Relaxed structures: IrAl

In IrAl, one Al atom in 16 was replaced by Ga, Ge or Sn. All runs used one cell of 32 atoms, in which the atoms and the lattice relaxed.

Ga substituting for Al in IrAl (Pm-3m), 1 in 16, relaxed in PBEsol (VASP):
{"group": "Fm-3m", "cell": {"a": 11.972}, "sites": [["Al", "4b", 0, 0, 0.5], ["Al", "8c", 0.25, 0.25, 0.25], ["Al", "24d", 0, 0.25, 0.25], ["Al", "24e", 0, 0, 0.2506], ["Ga", "4a", 0, 0, 0], ["Ir", "32f", 0.1249, 0.1249, 0.3751], ["Ir", "32f", 0.1253, 0.1253, 0.1253]]}

Ge substituting for Al in IrAl (Pm-3m), 1 in 16, relaxed in PBEsol (VASP):
{"group": "Fm-3m", "cell": {"a": 11.984}, "sites": [["Al", "4b", 0, 0, 0.5], ["Al", "8c", 0.25, 0.25, 0.25], ["Al", "24d", 0, 0.25, 0.25], ["Al", "24e", 0, 0, 0.2525], ["Ge", "4a", 0, 0, 0], ["Ir", "32f", 0.1244, 0.1244, 0.1244], ["Ir", "32f", 0.1253, 0.1253, 0.3747]]}

Sn substituting for Al in IrAl (Pm-3m), 1 in 16, relaxed in PBEsol (VASP):
{"group": "Fm-3m", "cell": {"a": 12.042}, "sites": [["Al", "4b", 0, 0, 0.5], ["Al", "8c", 0.25, 0.25, 0.25], ["Al", "24d", 0, 0.25, 0.25], ["Al", "24e", 0, 0, 0.2531], ["Ir", "32f", 0.1248, 0.1248, 0.3752], ["Ir", "32f", 0.1273, 0.1273, 0.1273], ["Sn", "4a", 0, 0, 0]]}
